Computed properties of MoW2Co (Ama2)

MoW2Co was modelled from Mo3Al (Pm-3n) by replacing Al by Co, then replacing 66.7% of the Mo by W in an ordered pattern.

How was it computed?
The geometry is from r2SCAN (our DFT code, 500 eV cutoff) under symmetry constraints. Values from the hybrid HSE06 (our DFT code) and PBEsol (our DFT code) follow a separate relaxation.

Computing times, on virtual CPUs of a shared AMD EPYC server
Method | k-points | One run
r2SCAN (our DFT code) | 7×7×7 | 3.5 min on 1 CPU
PBEsol (our DFT code) | 7×7×7 | 2 min on 1 CPU
MS1 (VASP) | 7×7×7 | not given
r2SCAN+rVV10 (our DFT code) | 7×7×7 | 1.9 min on 1 CPU
HSE06 (our DFT code) | 6×6×6 | 4 min on 8 CPUs
HSE12s (our DFT code) | 6×6×6 | 3.4 min on 8 CPUs
PBEsol+DMFT (w2dynamics) | 8×8×8 | not given
One run is the wall time to compute the 8-atom cell from scratch, at fixed geometry with those k-points, plus any analysis of its bands, orbitals and charges, which differs between methods. DMFT's k-points and times are for primitive cells, which can have fewer atoms, and one run covers its bands and all the iterations of its loop.

r2SCAN tends to overstate a metal's moments. HSE06 tends to make a metal's bands too wide and its moments too large, so a GGA is often nearer to measurement. The density of states is a broadened average over interpolated bands, and can be 20% or more from the value at the Fermi level itself. The spins were started parallel, and another order may lie lower.

Where are the atoms?
{"space_group": "Ama2 (No. 40)", "abc_angstrom": [4.918, 6.903, 6.904], "angles": [90, 90, 90], "sites": [["Co", "4b", 0.75, 0.2491, 0.25], ["W", "4a", 0, 0, 0.4998], ["W", "4b", 0.25, 0.1251, 0.1252], ["Mo", "4b", 0.25, 0.3748, 0.3749]]}

What does the calculation predict?
Property | r2SCAN | HSE06 | PBEsol
Formation energy (eV/atom) | 0.151 | 0.209 | 0.102
Spin moment per atom (μB) | 0.56 | 0.67 | 0.30
Volume per atom (Å³) | 14.65 | 14.73 | 14.32
Bulk modulus (GPa) | n/a | n/a | 291
Density of states within 0.4 eV of E_F (states/eV per atom) | 0.77 | 0.51 | 1.11
Shear modulus (GPa) | n/a | n/a | 135

It has no band gap in r2SCAN, and the states at the Fermi level are mainly W d, Co d and Mo d. It has none in HSE06 or HSE12s either. The machine-learned potential SevenNet-0 disagrees on the shear modulus, giving 81 GPa. Dynamical mean-field theory (PBEsol+DMFT in w2dynamics; U = 7.3 eV and J = 0.88 eV on Co d; U = 3.2 eV and J = 0.53 eV on Mo d) describes the paramagnet at 600 K. Such results depend on U and J. The paramagnet is a Fermi liquid. It has a mass enhancement of 1.4 and no large unscreened d moment.

What is known of its stability?
At 0 K, r2SCAN finds no imaginary vibration at the zone centre, though HSE06 finds it unstable, with imaginary vibration at the zone centre (down to 199i cm⁻¹). In r2SCAN it is unstable against its elements.